Computed properties of W2MoC3 (Cm)

The starting structure is that of WC (P-6m2), with 1/3 of the W replaced by Mo in one ordered arrangement.

How was it computed?
The geometry is from r2SCAN (VASP, 520 eV cutoff) under symmetry constraints. Values from the machine-learned potential SevenNet-l3i5 follow a separate relaxation.

Computing times, on virtual CPUs of a shared server
Method | k-points | One run
r2SCAN (VASP) | 13×13×3 | not given
r2SCAN (GPAW) | 13×13×3 | 7.5 min on 8 CPUs
SCAN (VASP) | 13×13×3 | not given
SevenNet-l3i5 | n/a | under 1 s on 1 CPU
One run is the wall time to compute the 12-atom cell from scratch, at fixed geometry with those k-points, plus any analysis of its bands, orbitals and charges, which differs between methods.

The density of states is a broadened average over interpolated bands, and can be 20% or more from the value at the Fermi level itself. The formation energy's elemental references include diamond-cubic C.

Where are the atoms?
data_W2MoC3
_symmetry_space_group_name_H-M 'Cm'
_symmetry_Int_Tables_number 8
_cell_length_a 7.592
_cell_length_b 2.916
_cell_length_c 11.584
_cell_angle_alpha 90
_cell_angle_beta 102.42
_cell_angle_gamma 90
loop_
_atom_site_label
_atom_site_fract_x
_atom_site_fract_y
_atom_site_fract_z
C1 0.7222 0 0.0276
C2 0.0559 0 0.1947
C3 0.3893 0 0.3611
C4 0.7226 0 0.5277
C5 0.0551 0 0.6947
C6 0.3883 0 0.861
Mo1 0.0004 0 0.5003
Mo2 0.3332 0 0.6661
W1 0.9998 0 0.9999
W2 0.3336 0 0.1667
W3 0.667 0 0.334
W4 0.666 0 0.8329

What does the calculation predict?
Method | Formation energy (eV/atom) | Volume per atom (Å³) | Bulk modulus (GPa) | Density of states within 0.4 eV of E_F (states/eV per atom)
r2SCAN | −0.214 | 10.44 | n/a | 0.16
SevenNet-l3i5 | −0.207 | 10.56 | 388 | n/a

It has no band gap in r2SCAN, and the states at the Fermi level are mainly W d and Mo d.

What is known of its stability?
At 0 K, SevenNet-l3i5 finds no imaginary vibration in a supercell of 48 atoms.